Computed properties of Pt5CoSi2Ge (Amm2)

This crystal was derived from Pd5CoSi2Ge (Amm2; itself made from Pd2Si by substitution) by replacing Pd by Pt.

Method
Structure relaxed by PBEsol in the program VASP. Relaxed separately: the machine-learned potential PET-OMat-S.

Computing times, on virtual CPUs of a shared server
Method | k-points | One run
PBEsol (VASP) | 9×6×6 | 4.2 min on 4 CPUs
PET-OMat-S | n/a | under 1 s on 1 CPU
One run is the wall time to compute the 9-atom cell from scratch, at fixed geometry with those k-points, plus any analysis of its bands, orbitals and charges, which differs between methods.

The density of states is a broadened average over interpolated bands, and can be 20% or more from the value at the Fermi level itself. The spins were started parallel, and another order may lie lower.

Structure
data_Pt5CoSi2Ge
_symmetry_space_group_name_H-M 'Amm2'
_symmetry_Int_Tables_number 38
_cell_length_a 3.603
_cell_length_b 11.277
_cell_length_c 6.263
_cell_angle_alpha 90
_cell_angle_beta 90
_cell_angle_gamma 90
loop_
_atom_site_label
_atom_site_fract_x
_atom_site_fract_y
_atom_site_fract_z
Si1 0 0.1576 0.4859
Co1 0 0 0.2605
Ge1 0.5 0 0.0056
Pt1 0 0.3589 0.3582
Pt2 0.5 0.1838 0.2262
Pt3 0.5 0 0.5932

Properties
Property | Method and value
Formation energy (eV/atom) | PBEsol gives −0.527, PET-OMat-S gives −0.503
Spin moment per atom (μB) | PBEsol gives 0.02
Volume per atom (Å³) | PBEsol gives 14.14, PET-OMat-S gives 14.69
Density of states at E_F (states/eV per atom) | PBEsol gives 0.53

It has no band gap in PBEsol, and the states at the Fermi level are mainly Co d and Pt d. Local-orbital PBE in the program CP2K has no result, as it failed a test of convergence.

Stability
At 0 K, PET-OMat-S finds almost no stiffness against one strain.